Relaxed structures: InGaAlP3

One point defect at a time was put into InGaAlP3: P-on-Al antisite; Al interstitial. The perfect cell has 24 atoms. Its lattice was held, and the atoms relaxed.

A neutral P-on-Al antisite in InGaAlP3 (P3m1), 24-atom cell, relaxed in PBEsol (VASP):
{"group": "P3m1", "cell": {"a": 7.904, "c": 9.722}, "sites": [["Al", "3d", 0.501, 0.0021, 0.0046], ["Ga", "1c", "2/3", "1/3", 0.3288], ["Ga", "3d", 0.1658, 0.3316, 0.324], ["In", "1b", "1/3", "2/3", 0.6581], ["In", "3d", 0.3307, 0.1653, 0.6678], ["P", "1a", 0, 0, 0.0167], ["P", "1a", 0, 0, 0.7849], ["P", "1b", "1/3", "2/3", 0.3969], ["P", "1c", "2/3", "1/3", 0.0836], ["P", "3d", 0.002, 0.501, 0.7634], ["P", "3d", 0.1689, 0.3377, 0.0789], ["P", "3d", 0.3302, 0.1651, 0.4048]]}

A neutral Al interstitial in InGaAlP3 (P3m1), 24-atom cell, spin-polarized, relaxed in PBEsol (VASP):
25
Lattice="7.9044 0 0 -3.9522 6.8454 0 0 0 9.7224" pbc="T T T"
Al 0 6.838 0.234
P 0 2.262 0.6
P 3.952 2.309 0.721
P -1.998 5.667 0.72
P 1.998 5.667 0.72
Al 0 2.268 2.926
Ga 3.952 2.307 3.076
Ga -1.993 5.684 3.076
Ga 1.993 5.684 3.076
P 2.005 1.117 3.774
P 5.899 1.117 3.774
P 0 4.594 3.805
P 3.952 4.561 3.818
Ga 0 2.381 5.441
In 3.952 4.532 6.329
In 2.086 1.037 6.376
In 5.818 1.037 6.376
In 0 4.828 6.445
P -1.953 3.422 7.305
P 1.953 3.422 7.305
P 3.952 6.807 7.329
P 3.952 0.097 7.614
Al 1.988 3.416 9.662
Al 5.916 3.416 9.662
Al 3.952 6.801 9.679
